Relaxed structures: Ca2NiAgC

In Ca2NiAgC, one C atom in 6 was replaced by B or N. All runs used one cell of 30 atoms, in which the atoms and the lattice relaxed.

Ca2NiAgC (P4/mmm), relaxed in r2SCAN+SOC:
{"group": "P4/mmm", "cell": {"a": 5.156, "c": 3.59}, "sites": [["Ag", "1c", 0.5, 0.5, 0], ["C", "1b", 0, 0, 0.5], ["Ca", "2e", 0, 0.5, 0.5], ["Ni", "1a", 0, 0, 0]]}

B substituting for C in Ca2NiAgC (P4/mmm), 1 in 6, relaxed in r2SCAN:
{"group": "I4/mmm", "cell": {"a": 7.313, "c": 21.712}, "sites": [["Ag", "4d", 0, 0.5, 0.25], ["Ag", "8g", 0, 0.5, 0.0833], ["B", "2b", 0, 0, 0.5], ["C", "2a", 0, 0, 0], ["C", "4e", 0, 0, 0.165], ["C", "4e", 0, 0, 0.33], ["Ca", "8h", 0.2464, 0.2464, 0], ["Ca", "16m", 0.2493, 0.2493, 0.3335], ["Ni", "4e", 0, 0, 0.0828], ["Ni", "4e", 0, 0, 0.2476], ["Ni", "4e", 0, 0, 0.4133]]}

B substituting for C in Ca2NiAgC (P4/mmm), 1 in 6, relaxed in PBEsol:
{"group": "I4/mmm", "cell": {"a": 7.224, "c": 21.674}, "sites": [["Ag", "4d", 0, 0.5, 0.25], ["Ag", "8g", 0, 0.5, 0.0832], ["B", "2b", 0, 0, 0.5], ["C", "2a", 0, 0, 0], ["C", "4e", 0, 0, 0.165], ["C", "4e", 0, 0, 0.33], ["Ca", "8h", 0.2464, 0.2464, 0], ["Ca", "16m", 0.2494, 0.2494, 0.3335], ["Ni", "4e", 0, 0, 0.0828], ["Ni", "4e", 0, 0, 0.2476], ["Ni", "4e", 0, 0, 0.4133]]}

B substituting for C in Ca2NiAgC (P4/mmm), 1 in 6, relaxed in r2SCAN+SOC:
{"group": "I4/mmm", "cell": {"a": 7.312, "c": 21.711}, "sites": [["Ag", "4d", 0, 0.5, 0.25], ["Ag", "8g", 0, 0.5, 0.0833], ["B", "2b", 0, 0, 0.5], ["C", "2a", 0, 0, 0], ["C", "4e", 0, 0, 0.165], ["C", "4e", 0, 0, 0.33], ["Ca", "8h", 0.2464, 0.2464, 0], ["Ca", "16m", 0.2493, 0.2493, 0.3335], ["Ni", "4e", 0, 0, 0.0828], ["Ni", "4e", 0, 0, 0.2476], ["Ni", "4e", 0, 0, 0.4133]]}

B substituting for C in Ca2NiAgC (P4/mmm), 1 in 6, relaxed in HSE06:
{"group": "I4/mmm", "cell": {"a": 7.366, "c": 21.757}, "sites": [["Ag", "4d", 0, 0.5, 0.25], ["Ag", "8g", 0, 0.5, 0.0832], ["B", "2b", 0, 0, 0.5], ["C", "2a", 0, 0, 0], ["C", "4e", 0, 0, 0.1648], ["C", "4e", 0, 0, 0.3297], ["Ca", "8h", 0.2463, 0.2463, 0], ["Ca", "16m", 0.249, 0.249, 0.3336], ["Ni", "4e", 0, 0, 0.0828], ["Ni", "4e", 0, 0, 0.2473], ["Ni", "4e", 0, 0, 0.4131]]}

N substituting for C in Ca2NiAgC (P4/mmm), 1 in 6, relaxed in r2SCAN:
{"group": "I4/mmm", "cell": {"a": 7.263, "c": 21.519}, "sites": [["Ag", "4d", 0, 0.5, 0.25], ["Ag", "8g", 0, 0.5, 0.0835], ["C", "2a", 0, 0, 0], ["C", "4e", 0, 0, 0.1673], ["C", "4e", 0, 0, 0.3339], ["Ca", "8h", 0.2471, 0.2471, 0.5], ["Ca", "16m", 0.2494, 0.2494, 0.1671], ["N", "2b", 0, 0, 0.5], ["Ni", "4e", 0, 0, 0.0836], ["Ni", "4e", 0, 0, 0.2506], ["Ni", "4e", 0, 0, 0.4163]]}

N substituting for C in Ca2NiAgC (P4/mmm), 1 in 6, relaxed in PBEsol:
{"group": "I4/mmm", "cell": {"a": 7.179, "c": 21.471}, "sites": [["Ag", "4d", 0, 0.5, 0.25], ["Ag", "8g", 0, 0.5, 0.0835], ["C", "2a", 0, 0, 0], ["C", "4e", 0, 0, 0.1674], ["C", "4e", 0, 0, 0.3341], ["Ca", "8h", 0.2472, 0.2472, 0.5], ["Ca", "16m", 0.2494, 0.2494, 0.167], ["N", "2b", 0, 0, 0.5], ["Ni", "4e", 0, 0, 0.0836], ["Ni", "4e", 0, 0, 0.2507], ["Ni", "4e", 0, 0, 0.4166]]}

N substituting for C in Ca2NiAgC (P4/mmm), 1 in 6, relaxed in r2SCAN+SOC:
{"group": "I4/mmm", "cell": {"a": 7.262, "c": 21.518}, "sites": [["Ag", "4d", 0, 0.5, 0.25], ["Ag", "8g", 0, 0.5, 0.0835], ["C", "2a", 0, 0, 0], ["C", "4e", 0, 0, 0.1673], ["C", "4e", 0, 0, 0.3339], ["Ca", "8h", 0.2471, 0.2471, 0.5], ["Ca", "16m", 0.2494, 0.2494, 0.1671], ["N", "2b", 0, 0, 0.5], ["Ni", "4e", 0, 0, 0.0836], ["Ni", "4e", 0, 0, 0.2506], ["Ni", "4e", 0, 0, 0.4163]]}

N substituting for C in Ca2NiAgC (P4/mmm), 1 in 6, relaxed in HSE06:
{"group": "I4/mmm", "cell": {"a": 7.313, "c": 21.581}, "sites": [["Ag", "4d", 0, 0.5, 0.25], ["Ag", "8g", 0, 0.5, 0.0837], ["C", "2a", 0, 0, 0], ["C", "4e", 0, 0, 0.1672], ["C", "4e", 0, 0, 0.3331], ["Ca", "8h", 0.2461, 0.2461, 0.5], ["Ca", "16m", 0.2493, 0.2493, 0.1671], ["N", "2b", 0, 0, 0.5], ["Ni", "4e", 0, 0, 0.0835], ["Ni", "4e", 0, 0, 0.2503], ["Ni", "4e", 0, 0, 0.4158]]}
